Relaxed structures: CuZr2Sb3

In CuZr2Sb3, every Zr atom was replaced by Nb or Ta. Each began in the structure of CuZr2Sb3, and the atoms and the lattice relaxed within its symmetry.

CuZr2Sb3 (P-4m2), relaxed in LDA (VASP):
{"group": "P-4m2", "cell": {"a": 3.853, "c": 8.499}, "sites": [["Cu", "1a", 0, 0, 0], ["Sb", "1b", 0.5, 0.5, 0], ["Sb", "2g", 0, 0.5, 0.6216], ["Zr", "2g", 0, 0.5, 0.2621]]}

CuZr2Sb3 (P-4m2), relaxed in LAK (VASP):
{"group": "P-4m2", "cell": {"a": 3.985, "c": 8.745}, "sites": [["Cu", "1a", 0, 0, 0], ["Sb", "1b", 0.5, 0.5, 0], ["Sb", "2g", 0, 0.5, 0.6224], ["Zr", "2g", 0, 0.5, 0.2634]]}

CuNb2Sb3 (P-4m2), relaxed in LAK (VASP):
{"group": "P-4m2", "cell": {"a": 3.812, "c": 8.514}, "sites": [["Cu", "1a", 0, 0, 0], ["Nb", "2g", 0, 0.5, 0.2594], ["Sb", "1b", 0.5, 0.5, 0], ["Sb", "2g", 0, 0.5, 0.618]]}

CuNb2Sb3 (P-4m2), relaxed in LDA (SIESTA):
{"group": "P-4m2", "cell": {"a": 3.733, "c": 8.267}, "sites": [["Cu", "1a", 0, 0, 0], ["Nb", "2g", 0, 0.5, 0.259], ["Sb", "1b", 0.5, 0.5, 0], ["Sb", "2g", 0, 0.5, 0.6191]]}

CuTa2Sb3 (P-4m2), relaxed in LDA (VASP):
{"group": "P-4m2", "cell": {"a": 3.712, "c": 8.259}, "sites": [["Cu", "1a", 0, 0, 0], ["Sb", "1b", 0.5, 0.5, 0], ["Sb", "2g", 0, 0.5, 0.6156], ["Ta", "2g", 0, 0.5, 0.2583]]}

CuTa2Sb3 (P-4m2), relaxed in LAK (VASP):
{"group": "P-4m2", "cell": {"a": 3.802, "c": 8.476}, "sites": [["Cu", "1a", 0, 0, 0], ["Sb", "1b", 0.5, 0.5, 0], ["Sb", "2g", 0, 0.5, 0.6152], ["Ta", "2g", 0, 0.5, 0.2585]]}

CuTa2Sb3 (P-4m2), held on the lattice of CuZr2Sb3, relaxed in r2SCAN (our DFT code):
{"group": "P-4m2", "cell": {"a": 3.926, "c": 8.632}, "sites": [["Cu", "1a", 0, 0, 0], ["Sb", "1b", 0.5, 0.5, 0], ["Sb", "2g", 0, 0.5, 0.6193], ["Ta", "2g", 0, 0.5, 0.2581]]}

CuTa2Sb3 (P-4m2), held on the lattice of CuZr2Sb3, relaxed in PBEsol (our DFT code):
{"group": "P-4m2", "cell": {"a": 3.876, "c": 8.551}, "sites": [["Cu", "1a", 0, 0, 0], ["Sb", "1b", 0.5, 0.5, 0], ["Sb", "2g", 0, 0.5, 0.6179], ["Ta", "2g", 0, 0.5, 0.2581]]}

CuTa2Sb3 (P-4m2), held on the lattice of CuZr2Sb3, relaxed in LAK (VASP):
{"group": "P-4m2", "cell": {"a": 3.985, "c": 8.745}, "sites": [["Cu", "1a", 0, 0, 0], ["Sb", "1b", 0.5, 0.5, 0], ["Sb", "2g", 0, 0.5, 0.6196], ["Ta", "2g", 0, 0.5, 0.258]]}

CuTa2Sb3 (P-4m2), held on the lattice of CuZr2Sb3, relaxed in HSE06 (our DFT code):
{"group": "P-4m2", "cell": {"a": 3.916, "c": 8.582}, "sites": [["Cu", "1a", 0, 0, 0], ["Sb", "1b", 0.5, 0.5, 0], ["Sb", "2g", 0, 0.5, 0.6172], ["Ta", "2g", 0, 0.5, 0.2604]]}

CuTa2Sb3 (P-4m2), held on the lattice of CuZr2Sb3, relaxed in LDA (SIESTA):
{"group": "P-4m2", "cell": {"a": 3.874, "c": 8.477}, "sites": [["Cu", "1a", 0, 0, 0], ["Sb", "1b", 0.5, 0.5, 0], ["Sb", "2g", 0, 0.5, 0.6207], ["Ta", "2g", 0, 0.5, 0.2575]]}
